CaSnZnO3 (P4mm)

CaSnZnO3 was built from MgSnZnO3 (P4mm; itself made from SnO by substitution) by replacing Mg by Ca.

Method
The geometry is from rev-vdW-DF2 (VASP, 520 eV cutoff) under symmetry constraints. Single-point runs followed with r2SCAN (VASP).

Computing times, on virtual CPUs of a shared server
Method | k-points | One run
rev-vdW-DF2 (VASP) | 9×9×3 | 2.6 min on 8 CPUs
r2SCAN (VASP) | 9×9×3 | 6.8 min on 6 CPUs
One run is the wall time to compute the 12-atom cell from scratch, at fixed geometry with those k-points, plus any analysis of its bands, orbitals and charges, which differs between methods.

A machine-learned potential finds that this structure, once disturbed, distorts and gains at least 107 meV per atom.

Structure
data_CaSnZnO3
_symmetry_space_group_name_H-M 'P4mm'
_symmetry_Int_Tables_number 99
_cell_length_a 3.941
_cell_length_b 3.941
_cell_length_c 12.056
_cell_angle_alpha 90
_cell_angle_beta 90
_cell_angle_gamma 90
loop_
_atom_site_label
_atom_site_fract_x
_atom_site_fract_y
_atom_site_fract_z
O1 0 0.5 0.9786
O2 0 0.5 0.3241
O3 0 0.5 0.7122
Ca1 0.5 0.5 0.6193
Ca2 0.5 0.5 0.886
Zn1 0.5 0.5 0.2645
Zn2 0 0 0.7354
Sn1 0 0 0.0593
Sn2 0 0 0.4057

Properties
Property | Method and value
Band gap (eV) | rev-vdW-DF2 gives 0.07, r2SCAN gives 0.51
Formation energy (eV/atom) | rev-vdW-DF2 gives −1.811
Volume per atom (Å³) | rev-vdW-DF2 gives 15.61